Crystal record: V6Ir2RhPt3 (Cmmm)

V6Ir2RhPt3 was derived from V2IrPt (P4/mmm) by replacing 33.3% of the Ir by Rh in an ordered pattern.

How was it computed?
The geometry is from r2SCAN (500 eV cutoff) under symmetry constraints. Values from the hybrid HSE06 and the machine-learned potential PET-OMAD-S follow a separate relaxation.

Computing times, on virtual CPUs of a shared AMD EPYC server
Method | k-points | One run
r2SCAN | 8×8×4 | 1.8 min on 1 CPU
r2SCAN+SOC | 8×8×4 | 1.7 min on 4 CPUs
HSE06 | 8×8×4 | 1.8 min on 8 CPUs
PET-OMAD-S | n/a | under 1 s on 1 CPU
One run is the wall time to compute the 12-atom cell from scratch, at fixed geometry with those k-points, plus any analysis of its bands, orbitals and charges, which differs between methods.

HSE06 tends to make a metal's bands too wide and its moments too large, so a GGA is often nearer to measurement. The density of states is a broadened average over interpolated bands, and can be 20% or more from the value at the Fermi level itself.

Where are the atoms?
The crystal is orthorhombic (Cmmm). Its primitive cell in POSCAR format:
V6Ir2RhPt3
1.0
2.7111 2.7111 0
-2.702 5.413 0
0 0 7.5233
V Rh Ir Pt
6 1 2 3
Direct
0 0 0.2412
0.333 0.334 0.2419
0.667 0.666 0.2419
0 0 0.7588
0.333 0.334 0.7581
0.667 0.666 0.7581
0.5 0 0
0.8342 0.3317 0
0.1658 0.6683 0
0.5 0 0.5
0.8334 0.3333 0.5
0.1666 0.6667 0.5

What does the calculation predict?
Property | Method and value
Formation energy (eV/atom) | r2SCAN gives −0.574, HSE06 gives −0.622, PET-OMAD-S gives −0.528
Volume per atom (Å³) | r2SCAN gives 13.79, HSE06 gives 13.60, PET-OMAD-S gives 13.56
Bulk modulus (GPa) | r2SCAN gives 271, PET-OMAD-S gives 252
Density of states within 0.4 eV of E_F (states/eV per atom) | r2SCAN gives 0.86, HSE06 gives 0.63

It has no band gap in r2SCAN, and the states at the Fermi level are mainly V d. It has none in HSE06 either.

What is known of its stability?
At 0 K, PBEsol in a DFT program finds no imaginary vibration at the zone centre, though HSE06 finds it unstable, with imaginary vibration at the zone centre (down to 125i cm⁻¹).